Relaxed structures: ScNbN2Br2

In a sheet of ScNbN2Br2, every Sc atom was replaced by Y, In or Lu. Each began in the structure of ScNbN2Br2, and the atoms and the in-plane lattice relaxed within its symmetry.

A sheet of YNbN2Br2, unstable to distortion according to a learned potential, relaxed in PBEsol (VASP):
6
Lattice="3.5843 0 0 0 4.0345 0 0 0 18.9237" pbc="T T F"
Br 0 0 6.534
Nb 1.792 0 8.562
N 1.792 2.017 8.956
N 0 0 9.515
Y 0 2.017 10.438
Br 1.792 2.017 12.56

A sheet of InNbN2Br2, unstable to distortion according to a learned potential, relaxed in PBEsol (VASP):
6
Lattice="3.5855 0 0 0 3.9216 0 0 0 18.7938" pbc="T T F"
Br 0 0 6.47
Nb 1.793 0 8.485
N 1.793 1.961 8.812
N 0 0 9.584
In 0 1.961 10.43
Br 1.793 1.961 12.398

A sheet of LuNbN2Br2, unstable to distortion according to a learned potential, relaxed in PBEsol (VASP):
6
Lattice="3.5464 0 0 0 4.0252 0 0 0 18.8731" pbc="T T F"
Br 0 0 6.538
Nb 1.773 0 8.574
N 1.773 2.013 8.956
N 0 0 9.546
Lu 0 2.013 10.369
Br 1.773 2.013 12.431

A sheet of LuNbN2Br2, held on the lattice of ScNbN2Br2, relaxed in PBEsol (VASP):
6
Lattice="3.4845 0 0 0 3.9995 0 0 0 18.7487" pbc="T T F"
Br 0 0 6.444
Nb 1.742 0 8.491
N 1.742 2 8.88
N 0 0 9.492
Lu 0 2 10.32
Br 1.742 2 12.397
